Relaxed structures: GaTe

In a sheet of GaTe, a fraction x of the Te atoms was replaced by Se. Every composition used one cell of 12 atoms with 6 of these sites, and the atoms and the in-plane lattice relaxed.

A sheet of GaTe, relaxed in r2SCAN (VASP):
12
Lattice="4.0966 0 0 -2.0483 11.8171 0 0 0 18.4298" pbc="T T F"
Te 0 6.393 6.52
Te 2.048 10.055 7.254
Te 2.048 2.749 7.364
Ga 2.048 7.464 7.862
Ga 0 4.289 8.141
Ga 0 10.648 8.884
Ga 2.048 1.169 9.546
Ga 2.048 7.528 10.289
Ga 0 4.353 10.568
Te 0 9.068 11.066
Te 0 1.762 11.176
Te 2.048 5.424 11.91

A sheet of Ga3Te2Se, relaxed in r2SCAN (VASP):
12
Lattice="3.9953 0 0 -1.9976 11.5931 0 0 0 18.3878" pbc="T T F"
Se 0 6.307 6.702
Te 1.998 9.841 7.243
Te 1.998 2.747 7.251
Ga 1.998 7.263 7.893
Ga 0 4.29 8.088
Ga 0 10.449 8.899
Ga 1.998 1.216 9.476
Ga 1.998 7.327 10.324
Ga 0 4.213 10.507
Se 0 1.786 10.905
Te 0 8.9 11.101
Te 1.998 5.22 11.938

A sheet of Ga3TeSe2, relaxed in r2SCAN (VASP):
12
Lattice="3.8884 0 0 -1.9442 11.3847 0 0 0 18.2865" pbc="T T F"
Se 0 6.284 6.604
Te 1.944 2.686 7.153
Se 1.944 9.604 7.432
Ga 1.944 7.186 7.872
Ga 0 4.264 7.991
Ga 0 10.196 8.885
Ga 1.944 1.188 9.401
Ga 1.944 7.121 10.295
Ga 0 4.199 10.414
Se 0 1.781 10.855
Te 0 8.699 11.134
Se 1.944 5.101 11.683

A sheet of Ga3TeSe2, relaxed in PBE (VASP):
12
Lattice="3.9327 0 0 -1.9664 11.5273 0 0 0 18.2865" pbc="T T F"
Se 0 6.362 6.568
Te 1.966 2.723 7.124
Se 1.966 9.721 7.412
Ga 1.966 7.274 7.86
Ga 0 4.318 7.972
Ga 0 10.318 8.89
Ga 1.966 1.21 9.397
Ga 1.966 7.21 10.315
Ga 0 4.253 10.426
Se 0 1.806 10.875
Te 0 8.804 11.163
Se 1.966 5.165 11.719

A sheet of Ga6TeSe5, relaxed in r2SCAN (VASP):
12
Lattice="3.8288 0 0 -1.9144 11.2472 0 0 0 18.2359" pbc="T T F"
Se 0 6.158 6.53
Te 1.914 2.569 7.186
Se 1.914 9.518 7.396
Ga 1.914 7.09 7.789
Ga 0 4.182 7.991
Ga 0 10.035 8.906
Ga 1.914 1.146 9.488
Ga 1.914 7.105 10.206
Ga 0 4.204 10.418
Se 0 1.798 10.932
Se 0 8.526 10.892
Se 1.914 5.152 11.682

A sheet of GaSe, relaxed in r2SCAN (VASP):
12
Lattice="3.7695 0 0 -1.8848 11.1217 0 0 0 18.1853" pbc="T T F"
Se 0 5.979 6.485
Se 1.885 9.37 7.271
Se 1.885 2.615 7.371
Ga 1.885 6.953 7.742
Ga 0 4.069 8.026
Ga 0 9.95 8.772
Ga 1.885 1.172 9.414
Ga 1.885 7.053 10.16
Ga 0 4.169 10.443
Se 0 8.506 10.814
Se 0 1.752 10.915
Se 1.885 5.143 11.7
